Relaxed structures: Pb2TiRuO6

A uniaxial stress strained Pb2TiRuO6 along [001]. Positive strain is tensile. The atoms and the rest of the lattice relaxed, so that the only stress is the imposed one.

Pb2TiRuO6 (I4/m), spin-polarized, relaxed in r2SCAN (our DFT code):
{"group": "I4/m", "cell": {"a": 5.562, "c": 7.914}, "sites": [["O", "4e", 0, 0, 0.2489], ["O", "8h", 0.2256, 0.7277, 0], ["Pb", "4d", 0, 0.5, 0.25], ["Ru", "2b", 0, 0, 0.5], ["Ti", "2a", 0, 0, 0]]}

Pb2TiRuO6 (I4/m), -1.6% uniaxial strain along [001], spin-polarized, relaxed in r2SCAN (our DFT code):
{"group": "I4/m", "cell": {"a": 5.593, "c": 7.787}, "sites": [["O", "4e", 0, 0, 0.2483], ["O", "8h", 0.2308, 0.7323, 0], ["Pb", "4d", 0, 0.5, 0.25], ["Ru", "2b", 0, 0, 0.5], ["Ti", "2a", 0, 0, 0]]}

Pb2TiRuO6 (I4/m), -1.6% uniaxial strain along [001], spin-polarized, relaxed in PBEsol (VASP):
{"group": "I4/m", "cell": {"a": 5.565, "c": 7.754}, "sites": [["O", "4e", 0, 0, 0.2486], ["O", "8h", 0.2298, 0.7302, 0], ["Pb", "4d", 0, 0.5, 0.25], ["Ru", "2b", 0, 0, 0.5], ["Ti", "2a", 0, 0, 0]]}

Pb2TiRuO6 (I4/m), -0.8% uniaxial strain along [001], spin-polarized, relaxed in r2SCAN (our DFT code):
{"group": "I4/m", "cell": {"a": 5.577, "c": 7.85}, "sites": [["O", "4e", 0, 0, 0.2486], ["O", "8h", 0.2281, 0.7298, 0], ["Pb", "4d", 0, 0.5, 0.25], ["Ru", "2b", 0, 0, 0.5], ["Ti", "2a", 0, 0, 0]]}

Pb2TiRuO6 (I4/m), -0.8% uniaxial strain along [001], spin-polarized, relaxed in PBEsol (VASP):
{"group": "I4/m", "cell": {"a": 5.55, "c": 7.817}, "sites": [["O", "4e", 0, 0, 0.249], ["O", "8h", 0.227, 0.7278, 0], ["Pb", "4d", 0, 0.5, 0.25], ["Ru", "2b", 0, 0, 0.5], ["Ti", "2a", 0, 0, 0]]}

Pb2TiRuO6 (I4/m), +0.8% uniaxial strain along [001], spin-polarized, relaxed in r2SCAN (our DFT code):
{"group": "I4/m", "cell": {"a": 5.547, "c": 7.977}, "sites": [["O", "4e", 0, 0, 0.2493], ["O", "8h", 0.2233, 0.7258, 0], ["Pb", "4d", 0, 0.5, 0.25], ["Ru", "2b", 0, 0, 0.5], ["Ti", "2a", 0, 0, 0]]}

Pb2TiRuO6 (I4/m), +0.8% uniaxial strain along [001], spin-polarized, relaxed in PBEsol (VASP):
{"group": "I4/m", "cell": {"a": 5.521, "c": 7.943}, "sites": [["O", "4e", 0, 0, 0.2498], ["O", "8h", 0.2222, 0.7238, 0], ["Pb", "4d", 0, 0.5, 0.25], ["Ru", "2b", 0, 0, 0.5], ["Ti", "2a", 0, 0, 0]]}

Pb2TiRuO6 (I4/m), +1.6% uniaxial strain along [001], spin-polarized, relaxed in r2SCAN (our DFT code):
{"group": "I4/m", "cell": {"a": 5.533, "c": 8.04}, "sites": [["O", "4e", 0, 0, 0.2497], ["O", "8h", 0.2212, 0.724, 0], ["Pb", "4d", 0, 0.5, 0.25], ["Ru", "2b", 0, 0, 0.5], ["Ti", "2a", 0, 0, 0]]}

Pb2TiRuO6 (I4/m), +1.6% uniaxial strain along [001], spin-polarized, relaxed in PBEsol (VASP):
{"group": "I4/m", "cell": {"a": 5.506, "c": 8.006}, "sites": [["O", "4e", 0, 0, 0.2504], ["O", "8h", 0.2199, 0.722, 0], ["Pb", "4d", 0, 0.5, 0.25], ["Ru", "2b", 0, 0, 0.5], ["Ti", "2a", 0, 0, 0]]}

Pb2TiRuO6 (I4/m), +1.6% uniaxial strain along [001], other dimensions held, spin-polarized, relaxed in r2SCAN (our DFT code):
{"group": "I4/m", "cell": {"a": 5.562, "c": 8.04}, "sites": [["O", "4e", 0, 0, 0.2496], ["O", "8h", 0.223, 0.7256, 0], ["Pb", "4d", 0, 0.5, 0.25], ["Ru", "2b", 0, 0, 0.5], ["Ti", "2a", 0, 0, 0]]}

Pb2TiRuO6 (I4/m), +1.6% uniaxial strain along [001], other dimensions held, spin-polarized, relaxed in PBEsol (VASP):
{"group": "I4/m", "cell": {"a": 5.535, "c": 8.006}, "sites": [["O", "4e", 0, 0, 0.2502], ["O", "8h", 0.2219, 0.7237, 0], ["Pb", "4d", 0, 0.5, 0.25], ["Ru", "2b", 0, 0, 0.5], ["Ti", "2a", 0, 0, 0]]}
